Crystal record: Ca3Ag3P2As (P-62m)

The starting structure is that of CaAgP (P-62m), with 1/3 of the P replaced by As in one ordered arrangement.

How was it computed?
The geometry is from PBEsol (VASP, 450 eV cutoff) under symmetry constraints. Values from the machine-learned potential PET-MAD-S 1.6 follow a separate relaxation.

Computing times, on virtual CPUs of a shared server
Method | k-points | One run
PBEsol (VASP) | 4×4×6 | 1.7 min on 1 CPU
PET-MAD-S 1.6 | n/a | under 1 s on 1 CPU
One run is the wall time to compute the 9-atom cell from scratch, at fixed geometry with those k-points, plus any analysis of its bands, orbitals and charges, which differs between methods.

The formation energy's elemental references include orthorhombic P.

Where are the atoms?
Hexagonal, P-62m (No. 189), with a = 6.981 Å, c = 4.191 Å
P 2c (1/3, 2/3, 0)
Ca 3g (0, 0.5828, 1/2)
As 1b (0, 0, 1/2)
Ag 3f (0, 0.2576, 0)

What does the calculation predict?
Method | Formation energy (eV/atom) | Volume per atom (Å³) | Bulk modulus (GPa) | Highest TO phonon at Γ (cm⁻¹)
PBEsol | −0.810 | 19.66 | 75 | 270
PET-MAD-S 1.6 | −0.888 | 20.39 | 69 | 259

It has no band gap in PBEsol.

What is known of its stability?
At 0 K, PBEsol finds no imaginary vibration at the zone centre.